CuTe2Se2 (C2/c)

The starting structure is a calculated one from the Alexandria database (agm005940148).

Our DFT code relaxed the cell in PBEsol, with our DFT code's soft PAW datasets, plane waves to 420 eV, Gaussian smearing of 0.1 eV. That geometry also served for the hybrid HSE06 (our DFT code).

Computing times, on virtual CPUs of a shared AMD EPYC server
Method | k-points | One run
PBEsol (our DFT code) | 7×7×4 | 1.9 min on 1 CPU
r2SCAN (GPAW) | 7×7×4 | not given
mBEEF (VASP) | 7×7×4 | not given
HSE06 (our DFT code) | 7×7×4 | 82 s on 12 CPUs
One run is the wall time to compute the 10-atom cell from scratch, at fixed geometry with those k-points, plus any analysis of its bands, orbitals and charges, which differs between methods.

PBEsol: This metal's shear constants change too much with the k-mesh or smearing to give. HSE06 tends to make a metal's bands too wide and its moments too large, so a GGA is often nearer to measurement. The density of states is a broadened average over interpolated bands, and can be 20% or more from the value at the Fermi level itself.

Property | PBEsol | HSE06
Formation energy (eV/atom) | −0.003 | n/a
Volume per atom (Å³) | 25.22 | n/a
Bulk modulus (GPa) | 24 | n/a
Density of states at E_F (states/eV per atom) | 0.40 | 0.30
Highest phonon at Γ (cm⁻¹) | 206 | n/a

It has no band gap in PBEsol, and the states at the Fermi level are mainly Se p and Te p. It has none in HSE06 either. The machine-learned potential SevenNet-0 has no result, as it relaxes the parent to another structure.

At 0 K, PBEsol finds no imaginary vibration at the zone centre.

The crystal is monoclinic (C2/c). Its primitive cell in JSON:
{"lattice_angstrom": [[0.0, 5.1891, 0.0], [-5.6539, -2.5945, -0.0792], [-0.06, 0.0, 8.5943]], "species": ["Cu", "Cu", "Se", "Se", "Se", "Se", "Te", "Te", "Te", "Te"], "fractional": [[0.1605, 0.0, 0.75], [0.8395, 0.0, 0.25], [0.0079, 0.7167, 0.3268], [0.9921, 0.2833, 0.6732], [0.2912, 0.2833, 0.1732], [0.7088, 0.7167, 0.8268], [0.3469, 0.7616, 0.5764], [0.6531, 0.2384, 0.4236], [0.5853, 0.2384, 0.9236], [0.4147, 0.7616, 0.0764]]}